Relaxed structures: In3AlO6

One point defect at a time was put into In3AlO6: Al vacancy; In-on-Al antisite; In vacancy (site 1 of 3). The perfect cell has 40 atoms. Its lattice was held, and the atoms relaxed.

A neutral In vacancy (site 1 of 3) in In3AlO6 (R3), 40-atom cell, spin-polarized, relaxed in PBE (VASP):
{"group": "R3", "cell": {"a": 10.784, "c": 14.262}, "sites": [["Al", "3a", 0, 0, 0.6547], ["Al", "9b", 0.1681, 0.3384, 0.986], ["In", "3a", 0, 0, 0.1442], ["In", "3a", 0, 0, 0.364], ["In", "9b", 0.1675, 0.8298, 0.6915], ["In", "9b", 0.1678, 0.3359, 0.1983], ["In", "9b", 0.1734, 0.3506, 0.4772], ["O", "9b", 0.0036, 0.7957, 0.9209], ["O", "9b", 0.0043, 0.3134, 0.9168], ["O", "9b", 0.0205, 0.8562, 0.5814], ["O", "9b", 0.0303, 0.688, 0.0793], ["O", "9b", 0.0317, 0.1903, 0.0763], ["O", "9b", 0.1447, 0.003, 0.7325], ["O", "9b", 0.1554, 0.4698, 0.0772], ["O", "9b", 0.1638, 0.1462, 0.2536]]}
